Computed properties of PbGe4SSe4 (R3m)

This crystal was modelled from SnGe4SSe4 (R3m; itself made from GeSe by substitution) by replacing Sn by Pb.

How was it computed?
The geometry is from PBEsol (our DFT code, 420 eV cutoff) under symmetry constraints. Values from the hybrid HSE06 (our DFT code) and the machine-learned potential PET-OMat-S follow a separate relaxation.

Computing times, on virtual CPUs of a shared Intel Xeon server
Method | k-points | One run
PBEsol (our DFT code) | 9×9×9 | 3.9 min on 1 CPU
r2SCAN (our DFT code) | 9×9×9 | 1.8 min on 2 CPUs
HSE06 (our DFT code) | 4×4×4 | 1.8 min on 2 CPUs
B3LYP (VASP) | 4×4×4 | not given
PET-OMat-S | n/a | under 1 s on 1 CPU
One run is the wall time to compute the 10-atom cell from scratch, at fixed geometry with those k-points, plus any analysis of its bands, orbitals and charges, which differs between methods. Semilocal runs correct the energies, forces and stresses of HSE06 (our DFT code) and B3LYP (VASP) for a coarse k-mesh, and a single run's time leaves them out.

Spin-orbit coupling is left out of the properties listed below, though the crystal holds Pb. The formation energy's elemental references include the S8 molecule. The HSE06 k-mesh is coarse, which can put its gap about 0.1 eV off.

What does the calculation predict?
Property | Method and value
Band gap (eV) | PBEsol gives 0.25, HSE06 gives 0.79
Formation energy (eV/atom) | PBEsol gives −0.298, HSE06 gives −0.236, PET-OMat-S gives −0.279
Volume per atom (Å³) | PBEsol gives 22.55, HSE06 gives 24.01, PET-OMat-S gives 24.57
Bulk modulus (GPa) | PET-OMat-S gives 34
Harmonic-mean electron mass (m_e) | HSE06 gives 0.238
Harmonic-mean hole mass (m_e) | HSE06 gives 0.18

The PBEsol gap is so narrow that the bands may be crossed or inverted. The hybrid B3LYP+SOC in our DFT code has no result, as its relaxation didn't settle in 14 steps.

What is known of its stability?
The polar vibrations of monochalcogenides of Ge, Sn or Pb are sensitive to the pseudopotential, the basis and, with a narrow gap or none, the k-mesh. Under one functional, two programs can differ on them by tens of cm⁻¹, and even on whether the cell is stable, so a difference between methods needn't come from the functional. At 0 K, PBEsol finds no imaginary vibration at the zone centre.

Where are the atoms?
The crystal is trigonal, R3m (No. 160, hexagonal axes), with a = 3.960 Å, c = 49.818 Å. Its sites are S 3a (0, 0, 0.7039); Ge 3a (0, 0, 0.4040), 3a (0, 0, 0.8023), 3a (0, 0, 0.2005), 3a (0, 0, 0.5986); Se 3a (0, 0, 0.0993), 3a (0, 0, 0.4975), 3a (0, 0, 0.8957), 3a (0, 0, 0.2936); Pb 3a (0, 0, 0.0045). Pb has 3 S at 2.81 and 3 Se at 3.18 Å.